Relaxed structures: Ga2PSb

In Ga2PSb, every Sb atom was replaced by N or Bi. Each began in the structure of Ga2PSb, and the atoms and the lattice relaxed within its symmetry.

Ga2PSb (P-4m2), relaxed in r2SCAN (our DFT code):
{"group": "P-4m2", "cell": {"a": 4.09, "c": 5.808}, "sites": [["Ga", "2g", 0, 0.5, 0.276], ["P", "1c", 0.5, 0.5, 0.5], ["Sb", "1a", 0, 0, 0]]}

Ga2PSb (P-4m2), relaxed in LDA (GPAW):
{"group": "P-4m2", "cell": {"a": 4.056, "c": 5.748}, "sites": [["Ga", "2g", 0, 0.5, 0.2745], ["P", "1c", 0.5, 0.5, 0.5], ["Sb", "1a", 0, 0, 0]]}

Ga2PN (P-4m2), relaxed in r2SCAN (our DFT code):
{"group": "P-4m2", "cell": {"a": 3.53, "c": 4.959}, "sites": [["Ga", "2g", 0, 0.5, 0.2073], ["N", "1a", 0, 0, 0], ["P", "1c", 0.5, 0.5, 0.5]]}

Ga2PN (P-4m2), relaxed in LDA (GPAW):
{"group": "P-4m2", "cell": {"a": 3.522, "c": 4.959}, "sites": [["Ga", "2g", 0, 0.5, 0.2064], ["N", "1a", 0, 0, 0], ["P", "1c", 0.5, 0.5, 0.5]]}

Ga2PBi (P-4m2), relaxed in r2SCAN (our DFT code):
{"group": "P-4m2", "cell": {"a": 4.15, "c": 5.946}, "sites": [["Bi", "1a", 0, 0, 0], ["Ga", "2g", 0, 0.5, 0.2833], ["P", "1c", 0.5, 0.5, 0.5]]}

Ga2PBi (P-4m2), relaxed in PBEsol (our DFT code):
{"group": "P-4m2", "cell": {"a": 4.137, "c": 5.928}, "sites": [["Bi", "1a", 0, 0, 0], ["Ga", "2g", 0, 0.5, 0.2842], ["P", "1c", 0.5, 0.5, 0.5]]}

Ga2PBi (P-4m2), relaxed in LDA (GPAW):
{"group": "P-4m2", "cell": {"a": 4.112, "c": 5.872}, "sites": [["Bi", "1a", 0, 0, 0], ["Ga", "2g", 0, 0.5, 0.2817], ["P", "1c", 0.5, 0.5, 0.5]]}

Ga2PBi (P-4m2), held on the lattice of Ga2PSb, relaxed in r2SCAN (our DFT code):
{"group": "P-4m2", "cell": {"a": 4.09, "c": 5.809}, "sites": [["Bi", "1a", 0, 0, 0], ["Ga", "2g", 0, 0.5, 0.2844], ["P", "1c", 0.5, 0.5, 0.5]]}

Ga2PBi (P-4m2), held on the lattice of Ga2PSb, relaxed in PBEsol (our DFT code):
{"group": "P-4m2", "cell": {"a": 4.077, "c": 5.788}, "sites": [["Bi", "1a", 0, 0, 0], ["Ga", "2g", 0, 0.5, 0.2852], ["P", "1c", 0.5, 0.5, 0.5]]}

Ga2PBi (P-4m2), held on the lattice of Ga2PSb, relaxed in LDA (GPAW):
{"group": "P-4m2", "cell": {"a": 4.056, "c": 5.748}, "sites": [["Bi", "1a", 0, 0, 0], ["Ga", "2g", 0, 0.5, 0.2825], ["P", "1c", 0.5, 0.5, 0.5]]}
